Relaxed structures: Ca2Ge

One point defect at a time was put into Ca2Ge: Ge vacancy; Ca interstitial. The perfect cell has 48 atoms. Its lattice was held, and the atoms relaxed.

A neutral Ge vacancy in Ca2Ge (Fm-3m), 48-atom cell, spin-polarized, relaxed in r2SCAN:
{"group": "Im-3m", "cell": {"a": 14.345}, "sites": [["Ca", "16f", 0.13, 0.13, 0.13], ["Ca", "48k", 0.1242, 0.3752, 0.3752], ["Ge", "6b", 0, 0, 0.5], ["Ge", "24h", 0, 0.2495, 0.2495]]}

A neutral Ge vacancy in Ca2Ge (Fm-3m), 48-atom cell, spin-polarized, relaxed in PBEsol:
{"group": "Im-3m", "cell": {"a": 14.229}, "sites": [["Ca", "16f", 0.1298, 0.1298, 0.1298], ["Ca", "48k", 0.1242, 0.3752, 0.3752], ["Ge", "6b", 0, 0, 0.5], ["Ge", "24h", 0, 0.2492, 0.2492]]}

A neutral Ca interstitial in Ca2Ge (Fm-3m), 48-atom cell, spin-polarized, relaxed in r2SCAN:
{"group": "Im-3m", "cell": {"a": 14.345}, "sites": [["Ca", "2a", 0, 0, 0], ["Ca", "16f", 0.1321, 0.1321, 0.1321], ["Ca", "48k", 0.1234, 0.3757, 0.3757], ["Ge", "8c", 0.25, 0.25, 0.25], ["Ge", "12d", 0, 0.25, 0.5], ["Ge", "12e", 0, 0, 0.2392]]}

A neutral Ca interstitial in Ca2Ge (Fm-3m), 48-atom cell, spin-polarized, relaxed in PBEsol:
{"group": "Im-3m", "cell": {"a": 14.229}, "sites": [["Ca", "2a", 0, 0, 0], ["Ca", "16f", 0.132, 0.132, 0.132], ["Ca", "48k", 0.124, 0.3753, 0.3753], ["Ge", "8c", 0.25, 0.25, 0.25], ["Ge", "12d", 0, 0.25, 0.5], ["Ge", "12e", 0, 0, 0.2396]]}
